Y3Lu3WO12 (R3)

Y3Lu3WO12 was built from Y6WO12 (R-3) by replacing 50% of the Y by Lu in an ordered pattern.

Method
The DFT code relaxed the cell in r2SCAN, with the DFT code's soft PAW datasets, plane waves to 500 eV, Gaussian smearing of 0.02 eV. That geometry also served for the hybrid HSE06. A copy was also relaxed with PBEsol.

Computing times, on virtual CPUs of a shared AMD EPYC server
Method | k-points | One run
r2SCAN | 4×4×4 | 90 s on 1 CPU
PBEsol | 4×4×4 | 64 s on 1 CPU
r2SCAN+D3(BJ) | 4×4×4 | 64 s on 1 CPU
HSE06 | 2×2×2 | 58 s on 1 CPU
B3LYP | 2×2×2 | 60 s on 1 CPU
One run is the wall time to compute the 19-atom cell from scratch, at fixed geometry with those k-points, plus any analysis of its bands, orbitals and charges, which differs between methods.

Spin-orbit coupling is left out of the properties listed below, though the crystal holds W.

Properties
Property | Method and value
Band gap (eV) | r2SCAN gives 3.24, HSE06 gives 4.45, PBEsol gives 2.86
Formation energy (eV/atom) | r2SCAN gives −3.620, PBEsol gives −3.398
Volume per atom (Å³) | r2SCAN gives 13.13, PBEsol gives 12.94
Mean static permittivity | r2SCAN gives 23.2, PBEsol gives 23.7
Bulk modulus (GPa) | PBEsol gives 157
Mean electronic permittivity | r2SCAN gives 4.30, PBEsol gives 4.72

In r2SCAN the gap is indirect; the valence edge is mainly O p; the conduction edge is mainly W d and O p.

Stability
At 0 K, r2SCAN finds no imaginary vibration at the zone centre.

Structure
data_Y3Lu3WO12
_symmetry_space_group_name_H-M 'R3'
_symmetry_Int_Tables_number 146
_cell_length_a 9.68
_cell_length_b 9.68
_cell_length_c 9.222
_cell_angle_alpha 90
_cell_angle_beta 90
_cell_angle_gamma 120
loop_
_atom_site_label
_atom_site_fract_x
_atom_site_fract_y
_atom_site_fract_z
O1 0.2183 0.0307 0.6028
O2 0.1073 0.6354 0.068
O3 0.1831 0.0368 0.1124
O4 0.4836 0.2983 0.2188
Y1 0.1197 0.4114 0.023
Lu1 0.0806 0.6268 0.3092
W1 0 0 0.9971

Y has 7 O at 2.18 to 2.68 Å; Lu has 7 O at 2.15 to 2.68 Å; W has 6 O at 1.93 to 1.94 Å.